Monoclinic Ga5Al3Sb5As3 from first principles

Ga5Al3Sb5As3 was built from Ga5Al3P5As3 (Pm; itself made from GaP by substitution) by replacing P by Sb.

Structure relaxed by r2SCAN in the program VASP. Also run on that structure: the hybrid HSE06 (VASP) and mTASK (VASP). Relaxed separately: the machine-learned potential PET-OMat-S.

Computing times, on virtual CPUs of a shared Intel Xeon server
Method | k-points | One run
r2SCAN (VASP) | 3×7×3 | 4 min on 8 CPUs
mTASK (VASP) | 3×7×3 | 31 min on 2 CPUs
HSE06 (VASP) | 4×8×4 | 1.8 h on 16 CPUs
PET-OMat-S | n/a | under 1 s on 1 CPU
One run is the wall time to compute the 16-atom cell from scratch, at fixed geometry with those k-points, plus any analysis of its bands, orbitals and charges, which differs between methods. HSE06 (VASP) takes its exact exchange from every second k-point along each axis.

Spin-orbit coupling is left out of the properties listed below, though the crystal holds Sb. mTASK is a more strongly nonlocal form of the meta-GGA TASK, made for the gaps of low-dimensional materials.

The crystal is monoclinic (Pm). Its primitive cell in POSCAR format:
Ga5Al3Sb5As3
1.0
8.5346 0 0.0202
0 4.2358 0
-0.1224 0 11.9761
Al Sb Ga As
3 5 5 3
Direct
0.6235 0 0.9368
0.6271 0.5 0.3295
0.3687 0.5 0.6742
0.8686 0 0.073
0.1267 0 0.9263
0.6255 0.5 0.8046
0.1218 0.5 0.3228
0.3853 0.5 0.1849
0.1266 0 0.4527
0.8775 0 0.5623
0.3846 0 0.0518
0.8606 0.5 0.2055
0.1232 0.5 0.7913
0.3789 0 0.5615
0.6244 0 0.4454
0.8771 0.5 0.6774

Property | Method and value
Band gap (eV) | r2SCAN gives 0.05, HSE06 gives 0.37, mTASK gives 0.42
Formation energy (eV/atom) | r2SCAN gives −0.176, PET-OMat-S gives −0.103
Volume per atom (Å³) | r2SCAN gives 27.06, PET-OMat-S gives 28.08
Bulk modulus (GPa) | PET-OMat-S gives 47

At 0 K, PET-OMat-S finds no imaginary vibration in a supercell of 32 atoms.